Crystal record: Ni2AsSb (Cm)

This crystal was modelled from Co2AsSb (Cm; itself made from NiAs by substitution) by replacing Co by Ni.

Method
Our DFT code relaxed the cell in PBEsol, with our DFT code's soft PAW datasets, plane waves to 420 eV, Gaussian smearing of 0.1 eV. That geometry also served for LAK (VASP). A copy was also relaxed with the machine-learned potential PET-OMat-S.

Computing times, on virtual CPUs of a shared Intel Xeon (Granite Rapids) server
Method | k-points | One run
PBEsol (our DFT code) | 6×6×6 | 98 s on 6 CPUs
LAK (VASP) | 6×6×6 | not given
PET-OMat-S | n/a | under 1 s on 1 CPU
One run is the wall time to compute the 12-atom cell from scratch, at fixed geometry with those k-points, plus any analysis of its bands, orbitals and charges, which differs between methods.

The density of states is a broadened average over interpolated bands, and can be 20% or more from the value at the Fermi level itself. The properties listed below are for a state with no moment on Ni.

Structure
The crystal is monoclinic, Cm (No. 8), with a = 6.468 Å, b = 11.257 Å, c = 5.060 Å, β = 90.7°. Its sites are Ni 2a (0.940, 0, 0.006), 2a (0.992, 0, 0.503), 4b (0.039, 0.3560, 0.992), 4b (0.001, 0.3252, 0.488); As 2a (0.662, 0, 0.688), 4b (0.334, 0.3332, 0.267); Sb 2a (0.322, 0, 0.254), 4b (0.170, 0.1655, 0.778).

Properties
Property | Method and value
Formation energy (eV/atom) | PBEsol gives −0.299, PET-OMat-S gives −0.248
Volume per atom (Å³) | PBEsol gives 15.35, PET-OMat-S gives 15.99
Bulk modulus (GPa) | PET-OMat-S gives 114
Density of states within 0.4 eV of E_F (states/eV per atom) | PBEsol gives 0.50, LAK gives 0.42

It has no band gap in PBEsol.

Stability
At 0 K, PET-OMat-S finds no imaginary vibration in a supercell of 24 atoms.